Crystal record: ScTiP2 (P4/mmm)

This crystal was modelled from ScZrP2 (P4/mmm) by replacing Zr by Ti.

How was it computed?
r2SCAN: meta-GGA DFT (our DFT code), gave the structure
HSE06: hybrid DFT (our DFT code), relaxed for itself

Computing times, on virtual CPUs of a shared AMD EPYC server
Method | k-points | One run
r2SCAN (our DFT code) | 11×11×8 | 31 s on 1 CPU
r2SCAN+SOC (our DFT code) | 11×11×8 | 51 s on 1 CPU
HSE06 (our DFT code) | 9×9×7 | 51 s on 2 CPUs
RPA@r2SCAN (VASP) | n/a | not given
One run is the wall time to compute the 4-atom cell from scratch, at fixed geometry with those k-points, plus any analysis of its bands, orbitals and charges, which differs between methods. The RPA's time for a cell covers about twenty starts of its program, on the primitive cell and several k-meshes, which count as one run.

The formation energy's elemental references include orthorhombic P. The plasma energy is the unscreened one, from the bands' slopes on the Fermi surface, which was sampled on a fine grid of its own, and not on the k-mesh. It is not the plasmon's energy, which is shifted by transitions between bands. Among metals that have been measured, Drude fits to optical data mostly come within 10% of such values for simple and noble metals. They are up to about 40% lower for transition metals and their compounds, and lower still for strongly correlated ones. The mean over directions is a root mean square. The resistivity is only the part that phonons cause in a perfect, ordered crystal, by the Boltzmann equation with harmonic phonons and no thermal expansion. In tests, half of 74 compounds measured 1.1 to 2 times r2SCAN's value, or 1.2 to 2.1 times PBEsol's, in part from their defects. A quarter measured more, carbides often several times as much, and a few about a third less than was computed. The mean over directions is the inverse of the mean conductivity, and is near a polycrystal's value. HSE06 tends to make a metal's bands too wide and its moments too large, so a GGA is often nearer to measurement.

Where are the atoms?
The crystal is tetragonal (P4/mmm). Its primitive cell in fractional coordinates:
a, b, c = 3.642, 3.642, 5.131 Å; α, β, γ = 90°, 90°, 90°
P 0 0 0.5
P 0.5 0.5 0
Sc 0 0 0
Ti 0.5 0.5 0.5

What does the calculation predict?
Method | Formation energy (eV/atom) | Volume per atom (Å³) | Resistivity from phonons at 300 K (mean over directions), in μΩ cm | Drude plasma energy (mean over directions), in eV
r2SCAN | −1.422 | 17.01 | 33.9 | 4.63
HSE06 | −1.403 | 16.72 | n/a | n/a

It has no band gap in r2SCAN, and the states at the Fermi level are mainly Ti d. It has none in HSE06 either.

What is known of its stability?
At 0 K, r2SCAN finds no imaginary vibration in a supercell of 128 atoms, though the machine-learned potential SevenNet-0 finds it unstable, with imaginary vibration in a supercell of 32 atoms (down to 47i cm⁻¹). The RPA's numerical error is about 5 meV per atom in a crystal with a clear gap and 15 in one without, or at times three times that, so it doesn't resolve smaller differences. In RPA@r2SCAN (VASP), at the r2SCAN geometry, this crystal's formation energy from the elements is −1.331 eV/atom.